Sn4Si3 (R3m)

The starting structure is that of Sn (Fd-3m), with 3/7 of the Sn replaced by Si in one ordered arrangement.

How was it computed?
r2SCAN: meta-GGA DFT (our DFT code), gave the structure
PET-OMat-S: machine-learned potential, relaxed for itself

Computing times, on virtual CPUs of a shared AMD EPYC server
Method | k-points | One run
r2SCAN (our DFT code) | 9×9×9 | 3.6 min on 2 CPUs
r2SCAN (VASP) | 9×9×9 | not given
r2SCAN (our DFT code, second run) | 9×9×9 | 1.8 min on 2 CPUs
PET-OMat-S | n/a | under 1 s on 1 CPU
One run is the wall time to compute the 14-atom cell from scratch, at fixed geometry with those k-points, plus any analysis of its bands, orbitals and charges, which differs between methods.

The density of states is a broadened average over interpolated bands, and can be 20% or more from the value at the Fermi level itself.

What does the calculation predict?
Formation energy (eV/atom): r2SCAN gives 0.168, PET-OMat-S gives 0.167
Volume per atom (Å³): r2SCAN gives 28.31, PET-OMat-S gives 29.09
Bulk modulus (GPa): PET-OMat-S gives 48
Density of states within 0.4 eV of E_F (states/eV per atom): r2SCAN gives 0.10

It has no band gap in r2SCAN, and the states at the Fermi level are mainly Si p, Sn p and Si s.

What is known of its stability?
At 0 K, PET-OMat-S finds no imaginary vibration in a supercell of 56 atoms. In r2SCAN it is unstable against its elements.

Where are the atoms?
The crystal is trigonal (R3m). Its primitive cell in extended XYZ format, in Å:
14
Lattice="-2.1498 -3.7236 0 -4.2997 0 0 2.1498 1.2412 -24.7536" pbc="T T T"
Si -2.15 -1.241 -23.272
Si -2.15 -1.241 -11.891
Si -4.3 -2.482 -11.249
Si -4.3 -2.482 -8.895
Si 0 0 -5.438
Si -2.15 -1.241 -1.981
Sn -4.3 -2.482 -22.423
Sn -4.3 -2.482 -19.594
Sn 0 0 -18.443
Sn 0 0 -15.642
Sn -2.15 -1.241 -14.49
Sn 0 0 -8.046
Sn -2.15 -1.241 -4.59
Sn -4.3 -2.482 -1.131